Relaxed structures: TaCo2

In TaCo2, one Co atom in 16 was replaced by Al or Sb. All runs used one cell of 24 atoms, in which the atoms and the lattice relaxed.

TaCo2 (Fd-3m), spin-polarized, relaxed in HSEsol (doubtful):
{"group": "Fd-3m", "origin": 2, "cell": {"a": 6.808}, "sites": [["Co", "16d", 0, 0, 0.5], ["Ta", "8a", 0.125, 0.125, 0.125]]}

Al substituting for Co in TaCo2 (Fd-3m), 1 in 16, spin-polarized, relaxed in r2SCAN:
{"group": "R-3m", "cell": {"a": 9.597, "c": 11.684}, "sites": [["Al", "3b", 0, 0, 0.5], ["Co", "9d", 0, 0.5, 0.5], ["Co", "18f", 0, 0.2504, 0], ["Co", "18h", 0.0841, 0.1682, 0.668], ["Ta", "6c", 0, 0, 0.1231], ["Ta", "18h", 0.0046, 0.5023, 0.875]]}

Al substituting for Co in TaCo2 (Fd-3m), 1 in 16, spin-polarized, relaxed in PBEsol:
{"group": "R-3m", "cell": {"a": 9.468, "c": 11.451}, "sites": [["Al", "3b", 0, 0, 0.5], ["Co", "9d", 0, 0.5, 0.5], ["Co", "18f", 0, 0.2496, 0], ["Co", "18h", 0.0843, 0.1685, 0.668], ["Ta", "6c", 0, 0, 0.1246], ["Ta", "18h", 0.0057, 0.5029, 0.8744]]}

Al substituting for Co in TaCo2 (Fd-3m), 1 in 16, spin-polarized, relaxed in HSEsol (doubtful):
{"group": "R-3m", "cell": {"a": 9.582, "c": 12.02}, "sites": [["Al", "3a", 0, 0, 0], ["Co", "9e", 0, 0.5, 0], ["Co", "18g", 0, 0.2556, 0.5], ["Co", "18h", 0.0841, 0.1682, 0.1697], ["Ta", "6c", 0, 0, 0.3819], ["Ta", "18h", 0.0044, 0.5022, 0.3731]]}

Al substituting for Co in TaCo2 (Fd-3m), 1 in 16, spin-polarized, relaxed in HSE06 (doubtful):
{"group": "R-3m", "cell": {"a": 9.966, "c": 11.412}, "sites": [["Al", "3b", 0, 0, 0.5], ["Co", "9d", 0, 0.5, 0.5], ["Co", "18f", 0, 0.2515, 0], ["Co", "18h", 0.083, 0.166, 0.6718], ["Ta", "6c", 0, 0, 0.1259], ["Ta", "18h", 0.001, 0.5005, 0.8687]]}

Sb substituting for Co in TaCo2 (Fd-3m), 1 in 16, spin-polarized, relaxed in r2SCAN:
{"group": "R-3m", "cell": {"a": 9.651, "c": 11.839}, "sites": [["Co", "9e", 0, 0.5, 0], ["Co", "18g", 0, 0.2497, 0.5], ["Co", "18h", 0.0857, 0.1714, 0.173], ["Sb", "3a", 0, 0, 0], ["Ta", "6c", 0, 0, 0.379], ["Ta", "18h", 0.0095, 0.5047, 0.3758]]}

Sb substituting for Co in TaCo2 (Fd-3m), 1 in 16, spin-polarized, relaxed in PBEsol:
{"group": "R-3m", "cell": {"a": 9.516, "c": 11.583}, "sites": [["Co", "9d", 0, 0.5, 0.5], ["Co", "18f", 0, 0.2496, 0], ["Co", "18h", 0.0848, 0.1696, 0.6741], ["Sb", "3b", 0, 0, 0.5], ["Ta", "6c", 0, 0, 0.1224], ["Ta", "18h", 0.012, 0.506, 0.8757]]}

Sb substituting for Co in TaCo2 (Fd-3m), 1 in 16, spin-polarized, relaxed in HSEsol (doubtful):
{"group": "R-3m", "cell": {"a": 9.766, "c": 11.702}, "sites": [["Co", "9d", 0, 0.5, 0.5], ["Co", "18f", 0, 0.2496, 0], ["Co", "18h", 0.0849, 0.1697, 0.6765], ["Sb", "3b", 0, 0, 0.5], ["Ta", "6c", 0, 0, 0.1215], ["Ta", "18h", 0.0067, 0.5033, 0.8739]]}

Sb substituting for Co in TaCo2 (Fd-3m), 1 in 16, spin-polarized, relaxed in HSE06 (doubtful):
{"group": "R-3m", "cell": {"a": 9.87, "c": 11.802}, "sites": [["Co", "9d", 0, 0.5, 0.5], ["Co", "18f", 0, 0.2498, 0], ["Co", "18h", 0.0848, 0.1696, 0.6765], ["Sb", "3b", 0, 0, 0.5], ["Ta", "6c", 0, 0, 0.1217], ["Ta", "18h", 0.007, 0.5035, 0.8733]]}
